Relaxed structures: BaCrP2O7

One point defect at a time was put into BaCrP2O7: O vacancy (site 3 of 7); O vacancy (site 6 of 7); Ba interstitial. The perfect cell has 44 atoms. Its lattice was held, and the atoms relaxed.

BaCrP2O7 (P-1), spin-polarized, relaxed in r2SCAN:
{"group": "P-1", "cell": {"a": 5.355, "b": 7.409, "c": 7.594, "alpha": 103.34, "beta": 90.98, "gamma": 94.49}, "sites": [["Ba", "2i", 0.211, 0.7749, 0.428], ["Cr", "2i", 0.1949, 0.6485, 0.9003], ["O", "2i", 0.0776, 0.3207, 0.9093], ["O", "2i", 0.078, 0.3888, 0.3], ["O", "2i", 0.225, 0.0091, 0.7554], ["O", "2i", 0.269, 0.1208, 0.0934], ["O", "2i", 0.2857, 0.1536, 0.4311], ["O", "2i", 0.4508, 0.6198, 0.7043], ["O", "2i", 0.4588, 0.7202, 0.1031], ["P", "2i", 0.2801, 0.1813, 0.9012], ["P", "2i", 0.2978, 0.2654, 0.2884]]}

A neutral O vacancy (site 3 of 7) in BaCrP2O7 (P-1), 44-atom cell, spin-polarized, relaxed in HSE06:
43
Lattice="4.8328 -7.4284 -0.043 -5.3032 -1.843 -7.3324 0.5804 5.6868 -7.4113" pbc="T T T"
P -1.3 -2.028 -14.006
O -1.114 -3.01 -12.908
P -3.286 2.394 -12.686
O -1.983 1.595 -12.609
Ba 1.333 -1.164 -11.614
O -3.319 3.457 -11.608
Ba -1.15 -4.286 -10.557
Ba -0.696 3.155 -10.598
O -1.421 -1.479 -10.488
O -0.669 -6.926 -9.556
O -0.173 0.529 -9.612
P -1.404 -0.372 -9.469
O -2.702 0.431 -9.515
O 1.252 -2.322 -9.224
O -2.538 -4.09 -8.155
O 2.816 -4.027 -8.199
Cr 1.288 0.714 -8.158
Cr 0.758 -6.773 -8.09
O 0.324 -4.362 -8.075
P 1.464 -3.324 -8.146
O 4.074 -0.998 -8.071
O 0.835 3.142 -8.149
O -1.318 -1.044 -8.014
O -0.729 -6.692 -6.669
Cr -1.189 -4.243 -6.668
O -3.948 -2.583 -6.69
O 1.41 -2.532 -6.736
O 2.649 0.521 -6.662
O -0.194 0.784 -6.715
Cr -0.62 3.253 -6.698
P -1.351 -0.232 -6.617
O -2.697 0.489 -6.576
O -1.149 -1.214 -5.521
O 2.808 -4.007 -5.253
P 1.498 -3.23 -5.287
O 0.276 -4.151 -5.183
O 0.803 3.298 -5.226
Ba 1.278 0.663 -4.271
O 1.462 -2.139 -4.242
O -1.328 0.3 -3.082
O 2.108 -5.243 -2.205
P 3.418 -6.013 -2.116
P 1.411 -1.46 -0.891

A neutral O vacancy (site 3 of 7) in BaCrP2O7 (P-1), 44-atom cell, spin-polarized, relaxed in PBEsol:
43
Lattice="4.7828 -7.3511 -0.068 -5.238 -1.8424 -7.2547 0.6105 5.6258 -7.345" pbc="T T T"
P -1.249 -2.04 -13.884
O -1.031 -3.008 -12.767
P -3.194 2.363 -12.557
O -1.887 1.545 -12.49
Ba 1.332 -1.164 -11.54
O -3.219 3.415 -11.453
Ba -1.081 -4.265 -10.452
Ba -0.628 3.097 -10.492
O -1.411 -1.489 -10.442
O -0.125 0.509 -9.551
O -0.635 -6.885 -9.504
P -1.376 -0.388 -9.402
O -2.669 0.447 -9.438
O 1.223 -2.307 -9.185
O 2.843 -3.988 -8.153
O -2.466 -4.046 -8.082
P 1.473 -3.295 -8.087
Cr 1.296 0.699 -8.1
O 0.855 3.111 -8.069
Cr 0.759 -6.737 -8.046
O 0.344 -4.363 -7.989
O 4.047 -1.04 -8.023
O -1.289 -1.088 -7.949
O 1.425 -2.474 -6.679
O -0.165 0.798 -6.686
O -0.708 -6.624 -6.647
Cr -1.15 -4.214 -6.607
O -3.887 -2.514 -6.619
P -1.315 -0.243 -6.557
O 2.621 0.508 -6.608
Cr -0.573 3.219 -6.633
O -2.679 0.469 -6.51
O -1.077 -1.206 -5.438
O 2.835 -3.994 -5.21
P 1.518 -3.201 -5.232
O 0.819 3.258 -5.172
O 0.283 -4.127 -5.126
O 1.492 -2.115 -4.165
Ba 1.243 0.648 -4.235
O -1.353 0.275 -3.093
O 2.057 -5.162 -2.21
P 3.363 -5.965 -2.132
P 1.404 -1.413 -0.905

A neutral O vacancy (site 3 of 7) in BaCrP2O7 (P-1), 44-atom cell, spin-polarized, relaxed in r2SCAN:
43
Lattice="4.8367 -7.3462 -0.0478 -5.2953 -1.8194 -7.3211 0.5767 5.6162 -7.3983" pbc="T T T"
P -1.287 -2.032 -13.996
O -1.109 -3.022 -12.9
P -3.293 2.371 -12.652
O -2.004 1.54 -12.585
O -3.312 3.421 -11.559
Ba -0.703 3.1 -10.561
Ba -1.147 -4.256 -10.526
O -1.416 -1.469 -10.502
O -0.624 -6.87 -9.56
O -0.135 0.514 -9.609
P -1.383 -0.371 -9.469
O -2.665 0.467 -9.51
O 1.251 -2.262 -9.201
O 2.808 -3.988 -8.182
Cr 1.308 0.702 -8.15
Cr 0.788 -6.708 -8.092
O 0.315 -4.311 -8.052
O -2.542 -4.031 -8.136
P 1.459 -3.272 -8.126
O 4.061 -1.027 -8.08
O 0.817 3.121 -8.121
O -1.311 -1.063 -8.02
O -0.701 -6.632 -6.68
Cr -1.2 -4.191 -6.654
O -3.939 -2.508 -6.661
O 1.415 -2.48 -6.708
O 2.662 0.515 -6.658
O -0.173 0.766 -6.718
Cr -0.639 3.216 -6.678
P -1.337 -0.248 -6.617
O -2.679 0.487 -6.576
O -1.141 -1.235 -5.521
P 1.49 -3.201 -5.265
O 0.252 -4.106 -5.167
O 2.788 -4.008 -5.237
O 0.772 3.265 -5.208
Ba 1.283 0.659 -4.267
Ba 0.769 -6.758 -4.219
O 1.47 -2.118 -4.207
O -1.355 0.291 -3.109
O 2.14 -5.131 -2.211
P 3.426 -5.949 -2.132
P 1.402 -1.41 -0.884

A neutral O vacancy (site 6 of 7) in BaCrP2O7 (P-1), 44-atom cell, spin-polarized, relaxed in HSE06:
43
Lattice="4.8328 -7.4284 -0.043 -5.3032 -1.843 -7.3324 0.5804 5.6868 -7.4113" pbc="T T T"
P -1.252 -2.062 -13.991
O -1.136 -3.084 -12.92
P -3.287 2.383 -12.651
O -1.961 1.633 -12.606
O -3.358 3.443 -11.586
O -1.321 -1.437 -10.576
Ba -1.172 -4.247 -10.544
O -2.633 0.458 -9.576
O -0.104 0.549 -9.634
O -0.63 -6.903 -9.501
P -1.338 -0.365 -9.517
O 1.246 -2.381 -9.243
O 2.824 -4.058 -8.202
P 1.464 -3.371 -8.157
Cr 0.912 -6.828 -8.076
O 0.336 -4.422 -8.071
O -2.536 -4.101 -8.119
O -1.283 -1.041 -8.075
O 4.088 -1.009 -8.064
Cr 1.272 0.675 -8.113
O 0.842 3.14 -8.137
O 1.397 -2.57 -6.754
P -1.632 -0.047 -6.758
O -0.318 0.84 -6.757
Cr -1.168 -4.309 -6.654
O -3.962 -2.597 -6.68
Cr -0.631 3.207 -6.683
O -0.607 -6.797 -6.627
O 2.73 0.557 -6.648
O -1.607 -0.954 -5.549
O 2.787 -4.053 -5.252
P 1.484 -3.265 -5.307
O 0.27 -4.196 -5.199
O 0.818 3.272 -5.231
O 1.416 -2.161 -4.285
Ba 0.845 -6.858 -4.158
Ba 1.281 0.672 -4.237
Ba -1.245 -2.443 -3.21
O 3.477 -7.058 -3.128
P 3.446 -5.974 -2.084
O 2.137 -5.191 -2.137
O 1.268 -0.516 -1.839
P 1.422 -1.532 -0.765

A neutral O vacancy (site 6 of 7) in BaCrP2O7 (P-1), 44-atom cell, spin-polarized, relaxed in PBEsol:
43
Lattice="4.7828 -7.3511 -0.068 -5.238 -1.8424 -7.2547 0.6105 5.6258 -7.345" pbc="T T T"
P -1.188 -2.071 -13.865
O -1.056 -3.09 -12.778
O -1.872 1.574 -12.477
P -3.204 2.344 -12.514
O -3.264 3.392 -11.422
O -1.304 -1.437 -10.545
Ba -1.11 -4.22 -10.432
O -0.055 0.537 -9.569
P -1.304 -0.38 -9.457
O -2.6 0.471 -9.5
O -0.58 -6.84 -9.425
O 1.209 -2.365 -9.206
O 2.85 -4.012 -8.161
P 1.47 -3.338 -8.101
Cr 1.284 0.653 -8.055
Cr 0.946 -6.759 -8.007
O 0.353 -4.419 -7.981
O -2.473 -4.085 -8.04
O -1.257 -1.091 -8.018
O 4.086 -1.047 -8.014
O 0.855 3.08 -8.05
O 1.409 -2.508 -6.701
P -1.636 -0.049 -6.726
O -0.289 0.821 -6.722
O -0.568 -6.729 -6.585
Cr -1.134 -4.283 -6.584
O -3.909 -2.547 -6.607
O 2.715 0.547 -6.602
Cr -0.595 3.164 -6.615
O -1.647 -0.926 -5.48
P 1.502 -3.231 -5.255
O 2.806 -4.041 -5.211
O 0.823 3.228 -5.172
O 0.273 -4.164 -5.138
Ba 0.847 -6.796 -4.161
O 1.442 -2.128 -4.216
Ba 1.271 0.672 -4.226
O 3.442 -6.993 -3.16
Ba -1.203 -2.428 -3.176
P 3.417 -5.915 -2.093
O 2.101 -5.117 -2.138
O 1.239 -0.514 -1.865
P 1.408 -1.514 -0.766

A neutral O vacancy (site 6 of 7) in BaCrP2O7 (P-1), 44-atom cell, spin-polarized, relaxed in r2SCAN:
43
Lattice="4.8367 -7.3462 -0.0478 -5.2953 -1.8194 -7.3211 0.5767 5.6162 -7.3983" pbc="T T T"
P -1.236 -2.07 -13.982
O -1.136 -3.104 -12.917
O -1.993 1.571 -12.576
P -3.302 2.36 -12.614
O 1.485 -3.932 -11.585
O -1.317 -1.423 -10.605
Ba -0.674 3.183 -10.584
Ba -1.173 -4.22 -10.508
O -2.598 0.489 -9.568
O -0.067 0.534 -9.634
O -0.58 -6.831 -9.494
P -1.317 -0.366 -9.526
O 1.25 -2.31 -9.219
O 2.81 -4.018 -8.185
Cr 0.954 -6.766 -8.061
O -2.548 -4.052 -8.098
P 1.456 -3.31 -8.135
O -1.273 -1.071 -8.092
O 4.088 -1.038 -8.076
Cr 1.296 0.658 -8.112
O 0.816 3.116 -8.111
O 0.318 -4.355 -8.046
P -1.615 -0.081 -6.759
O -0.299 0.813 -6.766
O -3.96 -2.53 -6.651
O 1.403 -2.51 -6.723
O 2.745 0.545 -6.652
Cr -0.657 3.176 -6.663
O -0.577 -6.741 -6.629
Cr -1.186 -4.251 -6.636
O -1.575 -1.001 -5.556
P 1.475 -3.23 -5.283
O 0.234 -4.134 -5.177
O 2.755 -4.065 -5.241
O 0.774 3.246 -5.206
Ba 1.288 0.668 -4.258
Ba 0.869 -6.756 -4.182
O 1.438 -2.139 -4.242
O 3.484 -6.98 -3.161
P 3.469 -5.907 -2.1
O 2.175 -5.09 -2.148
O 1.265 -0.465 -1.825
P 1.409 -1.49 -0.754

A neutral Ba interstitial in BaCrP2O7 (P-1), 44-atom cell, spin-polarized, relaxed in HSE06:
45
Lattice="4.8328 -7.4284 -0.043 -5.3032 -1.843 -7.3324 0.5804 5.6868 -7.4113" pbc="T T T"
O -1.911 1.669 -12.664
P -3.192 2.464 -12.706
Ba 1.308 -1.206 -11.65
O -3.302 3.439 -11.561
Ba -1.109 -4.152 -10.567
O -1.331 -1.373 -10.589
O -2.574 0.708 -9.914
O -0.069 0.68 -9.838
P -1.339 -0.134 -9.706
O 1.036 -2.6 -9.115
O -4.031 -1.332 -8.824
O -2.85 -3.538 -8.654
Cr 0.713 -6.814 -8.282
O 2.86 -4.18 -8.305
O 0.608 4.076 -8.271
P 1.451 -3.678 -8.153
O 3.936 -0.92 -8.198
O -1.308 -0.697 -8.169
Ba 1.732 1.747 -8.23
O 0.398 -4.79 -8.106
P -3.959 -2.658 -8.143
Cr 0.932 -0.983 -7.513
O 1.406 -2.937 -6.712
P 3.943 -0.445 -6.656
P -1.441 0.035 -6.708
O -2.85 0.597 -6.659
O -0.362 1.116 -6.679
Cr -0.661 3.568 -6.733
Cr -1.14 -4.606 -6.637
O -3.737 -2.311 -6.607
O -0.912 -6.878 -6.444
O 2.519 0.071 -6.423
O 4.242 -1.663 -5.843
O -1.157 -1.043 -5.706
O 0.929 3.351 -5.476
O 2.937 -4.126 -5.163
P 1.582 -3.447 -5.163
O 0.398 -4.353 -4.963
O 1.522 -2.221 -4.28
Ba 1.256 0.846 -4.232
Ba -1.25 -2.484 -3.398
O -1.143 0.208 -3.133
O 2.109 -5.397 -2.59
P 3.435 -6.036 -2.287
O 4.53 -4.965 -2.345

A neutral Ba interstitial in BaCrP2O7 (P-1), 44-atom cell, spin-polarized, relaxed in PBEsol:
45
Lattice="4.7828 -7.3511 -0.068 -5.238 -1.8424 -7.2547 0.6105 5.6258 -7.345" pbc="T T T"
O -0.851 -3.283 -12.917
O -1.85 1.61 -12.585
P -3.13 2.435 -12.519
Ba 1.217 -1.24 -11.634
O -3.18 3.394 -11.344
Ba -1.058 -4.18 -10.494
O -1.348 -1.416 -10.516
O -2.551 0.724 -9.859
O -0.024 0.639 -9.828
P -1.323 -0.146 -9.66
O 1.085 -2.533 -9.101
O -3.843 -1.358 -8.759
O 2.915 -4.192 -8.342
O -2.598 -3.576 -8.273
Cr 0.715 -6.767 -8.246
P 1.518 -3.643 -8.164
Ba 1.748 1.659 -8.184
O 0.732 3.986 -8.233
O 0.414 -4.73 -8.082
O 3.959 -0.987 -8.1
O -1.255 -0.692 -8.096
P -3.813 -2.663 -8.002
Cr 0.837 -1.034 -7.46
Cr -1.122 -4.328 -6.711
O 1.542 -2.884 -6.703
Cr -0.595 3.455 -6.692
P 3.89 -0.372 -6.594
P -1.421 0.056 -6.624
O -2.848 0.606 -6.596
O -0.359 1.168 -6.579
O -1.134 -6.556 -6.491
O -3.745 -2.22 -6.463
O 2.387 -0.063 -6.392
O -1.149 -1.041 -5.621
O 0.899 3.337 -5.324
O 0.353 -4.32 -5.072
O 2.951 -4.142 -5.083
P 1.599 -3.445 -5.145
O 1.516 -2.235 -4.215
Ba 1.226 0.822 -4.208
Ba -1.189 -2.49 -3.373
O -1.078 0.114 -3.087
O 2.036 -5.456 -2.605
P 3.389 -6.05 -2.278
O 4.461 -4.935 -2.345

A neutral Ba interstitial in BaCrP2O7 (P-1), 44-atom cell, spin-polarized, relaxed in r2SCAN:
45
Lattice="4.8367 -7.3462 -0.0478 -5.2953 -1.8194 -7.3211 0.5767 5.6162 -7.3983" pbc="T T T"
O -1.92 1.592 -12.664
P -3.19 2.414 -12.673
Ba 1.321 -1.219 -11.645
O -3.283 3.367 -11.506
Ba -1.102 -4.131 -10.554
O -1.357 -1.398 -10.578
O -2.539 0.729 -9.904
O -0.029 0.61 -9.816
P -1.333 -0.158 -9.693
O 1.081 -2.523 -9.122
O -4.021 -1.283 -8.804
O -2.82 -3.474 -8.616
Cr 0.723 -6.705 -8.29
O 2.878 -4.157 -8.318
O 0.607 4.036 -8.257
P 1.483 -3.613 -8.164
O 3.904 -0.895 -8.192
Ba 1.758 1.718 -8.181
O 0.401 -4.704 -8.107
P -3.945 -2.606 -8.115
O -1.325 -0.726 -8.148
Cr 0.897 -0.958 -7.495
Cr -1.125 -4.516 -6.664
O 1.462 -2.873 -6.716
P -1.465 0.025 -6.687
O -2.864 0.619 -6.661
O -0.368 1.091 -6.657
Cr -0.662 3.506 -6.73
O -3.736 -2.259 -6.571
P 3.94 -0.445 -6.636
O -0.931 -6.753 -6.434
O 2.502 0.019 -6.373
O 4.291 -1.666 -5.843
O -1.216 -1.051 -5.669
O 0.91 3.29 -5.459
O 2.936 -4.124 -5.162
P 1.595 -3.412 -5.165
O 0.38 -4.291 -4.998
O 1.545 -2.19 -4.27
Ba 1.241 0.805 -4.219
Ba -1.233 -2.499 -3.371
O -1.174 0.189 -3.126
O 2.126 -5.275 -2.632
O 4.552 -4.907 -2.369
P 3.428 -5.953 -2.302
